Relaxed structures: TaNi6Ga

One point defect at a time was put into TaNi6Ga: Ni vacancy (site 1 of 2); Ni vacancy (site 2 of 2); O interstitial. The perfect cell has 24 atoms. Its lattice was held, and the atoms relaxed.

TaNi6Ga (P-6m2), relaxed in PBEsol:
{"group": "P-6m2", "cell": {"a": 5.069, "c": 4.117}, "sites": [["Ga", "1d", "1/3", "2/3", 0.5], ["Ni", "3j", 0.5024, 0.0047, 0], ["Ni", "3k", 0.3441, 0.172, 0.5], ["Ta", "1a", 0, 0, 0]]}

TaNi6Ga (P-6m2), relaxed in r2SCAN+rVV10:
{"group": "P-6m2", "cell": {"a": 5.064, "c": 4.115}, "sites": [["Ga", "1d", "1/3", "2/3", 0.5], ["Ni", "3j", 0.5024, 0.0047, 0], ["Ni", "3k", 0.3445, 0.1722, 0.5], ["Ta", "1a", 0, 0, 0]]}

A neutral Ni vacancy (site 1 of 2) in TaNi6Ga (P-6m2), 24-atom cell, relaxed in r2SCAN:
23
Lattice="2.5403 4.4 -4.1279 2.5403 -4.4 -4.1279 -5.0807 0 -4.1279" pbc="T T T"
Ta -2.482 -4.329 -8.252
Ta -0.033 -0.086 -8.26
Ni -1.276 2.196 -8.275
Ni 1.25 2.165 -8.261
Ni 2.541 0.007 -8.236
Ga -2.513 -1.477 -6.261
Ni -1.227 -3.643 -6.184
Ni 1.236 -3.628 -6.184
Ni -0.007 -1.525 -6.194
Ni -1.321 0.743 -6.199
Ni 3.784 0.749 -6.192
Ni -3.763 0.769 -6.19
Ni 1.304 0.759 -6.199
Ni -2.539 2.884 -6.199
Ga -0.002 2.935 -6.192
Ni 2.535 2.891 -6.184
Ga 2.563 -1.485 -6.122
Ni 1.22 -2.213 -4.109
Ni -2.539 0.03 -4.125
Ta 0 0 -4.128
Ni 2.526 0.05 -4.146
Ni -1.296 2.184 -4.13
Ni 1.29 2.235 -4.123

A neutral Ni vacancy (site 1 of 2) in TaNi6Ga (P-6m2), 24-atom cell, relaxed in PBEsol:
23
Lattice="2.5345 4.3899 -4.1173 2.5345 -4.3899 -4.1173 -5.069 0 -4.1173" pbc="T T T"
Ni -1.273 2.192 -8.254
Ta -2.481 -4.321 -8.231
Ta -0.033 -0.081 -8.239
Ni 2.534 0.007 -8.216
Ni 1.249 2.161 -8.239
Ni -1.225 -3.635 -6.168
Ni 1.234 -3.621 -6.169
Ga -2.505 -1.476 -6.247
Ni -0.007 -1.521 -6.178
Ni -1.317 0.742 -6.183
Ni 3.775 0.747 -6.176
Ni -3.756 0.767 -6.174
Ni 1.3 0.756 -6.184
Ni -2.533 2.878 -6.184
Ga -0.001 2.927 -6.176
Ni 2.53 2.886 -6.168
Ga 2.56 -1.483 -6.105
Ni 1.219 -2.206 -4.1
Ni -2.534 0.032 -4.116
Ta -0.001 0.001 -4.117
Ni 2.52 0.047 -4.134
Ni -1.294 2.178 -4.119
Ni 1.288 2.228 -4.113

A neutral Ni vacancy (site 1 of 2) in TaNi6Ga (P-6m2), 24-atom cell, relaxed in r2SCAN+rVV10:
23
Lattice="2.5319 4.3853 -4.1151 2.5319 -4.3853 -4.1151 -5.0637 0 -4.1151" pbc="T T T"
Ni -1.272 2.189 -8.25
Ta -2.473 -4.31 -8.226
Ta -0.036 -0.089 -8.235
Ni 2.532 0.007 -8.21
Ni 1.246 2.158 -8.235
Ni -1.222 -3.63 -6.165
Ni 1.231 -3.617 -6.165
Ga -2.503 -1.473 -6.244
Ni -0.007 -1.522 -6.175
Ni -1.316 0.742 -6.181
Ni 3.77 0.747 -6.173
Ni -3.749 0.767 -6.17
Ni 1.3 0.756 -6.181
Ni -2.531 2.873 -6.181
Ga -0.002 2.925 -6.173
Ni 2.527 2.881 -6.165
Ga 2.556 -1.481 -6.101
Ni 1.216 -2.205 -4.097
Ni -2.53 0.032 -4.113
Ta 0 0 -4.115
Ni 2.518 0.05 -4.133
Ni -1.292 2.175 -4.117
Ni 1.286 2.228 -4.11

A neutral Ni vacancy (site 2 of 2) in TaNi6Ga (P-6m2), 24-atom cell, relaxed in r2SCAN:
23
Lattice="2.5403 4.4 -4.1279 2.5403 -4.4 -4.1279 -5.0807 0 -4.1279" pbc="T T T"
Ni -1.247 -2.221 -8.272
Ta -0.013 0.008 -8.256
Ni -1.286 2.207 -8.251
Ni 2.531 0.015 -8.236
Ni 1.3 2.19 -8.239
Ni -1.223 -3.653 -6.21
Ga 2.503 -1.556 -6.193
Ga -2.512 -1.483 -6.192
Ni 0.012 -1.515 -6.174
Ni 1.289 0.74 -6.162
Ni 3.759 0.725 -6.197
Ni -3.723 0.752 -6.203
Ni -1.289 0.782 -6.186
Ni 2.568 2.848 -6.181
Ni -2.536 2.914 -6.222
Ga 0.058 3.01 -6.19
Ta 2.494 -4.369 -4.203
Ni 1.253 -2.206 -4.119
Ni -2.544 0.017 -4.137
Ta -0.05 0.024 -4.053
Ni 2.527 0.01 -4.133
Ni -1.288 2.2 -4.148
Ni 1.268 2.201 -4.128

A neutral Ni vacancy (site 2 of 2) in TaNi6Ga (P-6m2), 24-atom cell, relaxed in PBEsol:
23
Lattice="2.5345 4.3899 -4.1173 2.5345 -4.3899 -4.1173 -5.069 0 -4.1173" pbc="T T T"
Ni -1.245 -2.215 -8.251
Ta -0.012 0.007 -8.235
Ni 2.526 0.017 -8.217
Ni -1.282 2.201 -8.229
Ni 1.296 2.185 -8.218
Ni -1.22 -3.643 -6.194
Ga 2.496 -1.553 -6.178
Ga -2.509 -1.478 -6.176
Ni 0.01 -1.512 -6.158
Ni 3.753 0.724 -6.182
Ni -3.715 0.751 -6.187
Ni -1.285 0.778 -6.17
Ni 2.562 2.842 -6.165
Ni -2.529 2.908 -6.206
Ga 0.059 3.005 -6.174
Ni 1.286 0.736 -6.146
Ta 2.49 -4.359 -4.191
Ni 1.249 -2.201 -4.11
Ni -2.539 0.018 -4.124
Ni 2.522 0.01 -4.122
Ni -1.286 2.194 -4.135
Ni 1.266 2.196 -4.117
Ta -0.049 0.024 -4.044

A neutral Ni vacancy (site 2 of 2) in TaNi6Ga (P-6m2), 24-atom cell, relaxed in r2SCAN+rVV10:
23
Lattice="2.5319 4.3853 -4.1151 2.5319 -4.3853 -4.1151 -5.0637 0 -4.1151" pbc="T T T"
Ni -1.242 -2.212 -8.246
Ta -0.014 0.008 -8.23
Ni 2.522 0.016 -8.212
Ni -1.282 2.2 -8.225
Ni 1.295 2.182 -8.214
Ni -1.216 -3.64 -6.191
Ga 2.495 -1.551 -6.174
Ga -2.504 -1.478 -6.173
Ni 0.013 -1.512 -6.154
Ni 3.747 0.723 -6.179
Ni -3.708 0.75 -6.184
Ni -1.284 0.779 -6.166
Ni 2.56 2.836 -6.162
Ni -2.527 2.904 -6.203
Ga 0.059 3 -6.171
Ni 1.285 0.736 -6.142
Ta 2.483 -4.353 -4.195
Ni 1.248 -2.197 -4.108
Ni -2.537 0.018 -4.122
Ni 2.518 0.01 -4.12
Ni -1.285 2.193 -4.133
Ni 1.265 2.193 -4.115
Ta -0.053 0.026 -4.035

A neutral O interstitial in TaNi6Ga (P-6m2), 24-atom cell, relaxed in r2SCAN:
25
Lattice="2.5403 4.4 -4.1279 2.5403 -4.4 -4.1279 -5.0807 0 -4.1279" pbc="T T T"
Ni -1.262 -2.35 -8.418
Ta 0.079 0.005 -8.371
Ni 2.553 -0.026 -8.327
Ni 1.312 2.148 -8.283
Ni -1.346 2.1 -8.226
O -1.341 -0.836 -7.215
Ni -1.19 -3.668 -6.264
Ga 2.554 -1.538 -6.307
Ni 1.311 0.722 -6.253
Ni 3.765 0.666 -6.272
Ni -2.55 2.869 -6.253
Ni 0.125 -1.57 -6.157
Ni -3.73 0.683 -6.243
Ni 2.528 2.82 -6.229
Ga 0.005 2.906 -6.241
Ni -1.267 0.795 -6.144
Ga -2.72 -1.658 -6.012
Ni 2.454 -0.03 -4.286
Ni 1.262 -2.287 -4.159
Ni -2.516 -0.046 -4.159
Ni 1.275 2.145 -4.192
Ni -1.288 2.157 -4.19
Ta 2.555 4.333 -4.184
Ta 0.004 -0.048 -4.119
Ni -1.282 0.698 -2.102

A neutral O interstitial in TaNi6Ga (P-6m2), 24-atom cell, relaxed in PBEsol:
25
Lattice="2.5345 4.3899 -4.1173 2.5345 -4.3899 -4.1173 -5.069 0 -4.1173" pbc="T T T"
Ni -1.257 -2.34 -8.397
Ta 0.076 0.002 -8.347
Ni 2.547 -0.025 -8.308
Ni 1.308 2.143 -8.264
Ni -1.345 2.095 -8.204
O -1.335 -0.834 -7.189
Ni -1.192 -3.656 -6.251
Ga 2.55 -1.535 -6.289
Ni 3.756 0.663 -6.257
Ni -3.723 0.676 -6.229
Ni 1.308 0.719 -6.237
Ni 2.517 2.815 -6.213
Ni -2.543 2.862 -6.237
Ga 0.004 2.9 -6.226
Ni 0.128 -1.565 -6.142
Ni -1.263 0.795 -6.13
Ga -2.72 -1.655 -5.996
Ni 2.455 -0.031 -4.275
Ni -2.512 -0.044 -4.151
Ni 1.273 2.137 -4.181
Ni -1.284 2.152 -4.176
Ta 2.549 4.324 -4.173
Ni 1.262 -2.281 -4.144
Ta 0.005 -0.049 -4.112
Ni -1.278 0.696 -2.096

A neutral O interstitial in TaNi6Ga (P-6m2), 24-atom cell, relaxed in r2SCAN+rVV10:
25
Lattice="2.5319 4.3853 -4.1151 2.5319 -4.3853 -4.1151 -5.0637 0 -4.1151" pbc="T T T"
Ni -1.258 -2.34 -8.392
Ta 0.079 0.005 -8.346
Ni 2.545 -0.025 -8.302
Ni 1.308 2.141 -8.257
Ni -1.342 2.092 -8.199
O -1.34 -0.836 -7.189
Ga 2.546 -1.532 -6.287
Ni 3.752 0.664 -6.253
Ni -1.186 -3.653 -6.246
Ni -3.717 0.681 -6.225
Ni 1.307 0.718 -6.233
Ni 2.519 2.809 -6.21
Ni -2.541 2.859 -6.233
Ga 0.004 2.897 -6.221
Ni 0.124 -1.566 -6.139
Ni -1.264 0.792 -6.126
Ga -2.711 -1.652 -5.992
Ni 2.448 -0.03 -4.273
Ni 1.27 2.137 -4.179
Ni -1.283 2.15 -4.176
Ta 2.547 4.318 -4.172
Ni 1.259 -2.278 -4.146
Ni -2.509 -0.045 -4.146
Ta 0.003 -0.048 -4.108
Ni -1.277 0.696 -2.096
